Relaxed structures: Sb2Te2Se

Biaxial strain was applied to a sheet of Sb2Te2Se in its plane. Positive strain is tensile. Only the atoms relaxed in the strained cells.

A sheet of Sb2Te2Se, +1% biaxial strain in its plane, relaxed in PBEsol (VASP):
10
Lattice="9.7437 0 0 0 4.2022 0 0 0 19.5549" pbc="T T F"
Te 8.188 3.152 6.504
Te 4.582 1.051 7.837
Sb 9.664 1.051 7.911
Sb 6.345 3.152 8.938
Se 1.599 3.152 9.509
Se 8.145 1.051 10.046
Sb 3.399 1.051 10.617
Sb 0.08 3.152 11.644
Te 5.162 3.152 11.718
Te 1.556 1.051 13.051

A sheet of Sb2Te2Se, +2% biaxial strain in its plane, relaxed in PBEsol (VASP):
10
Lattice="9.8401 0 0 0 4.2438 0 0 0 19.5549" pbc="T T F"
Te 8.254 3.183 6.537
Te 4.7 1.061 7.838
Sb 9.725 1.061 7.933
Sb 6.421 3.183 8.974
Se 1.615 3.183 9.479
Se 8.225 1.061 10.076
Sb 3.419 1.061 10.58
Sb 0.115 3.183 11.622
Te 5.14 3.183 11.716
Te 1.586 1.061 13.018

A sheet of Sb2Te2Se, +4% biaxial strain in its plane, relaxed in PBEsol (VASP):
10
Lattice="10.0331 0 0 0 4.327 0 0 0 19.5549" pbc="T T F"
Te 8.393 3.245 6.608
Te 4.938 1.082 7.85
Sb 9.855 1.082 7.975
Sb 6.576 3.245 9.045
Se 1.638 3.245 9.423
Se 8.395 1.082 10.132
Sb 3.457 1.082 10.509
Sb 0.178 3.245 11.58
Te 5.095 3.245 11.705
Te 1.64 1.082 12.947
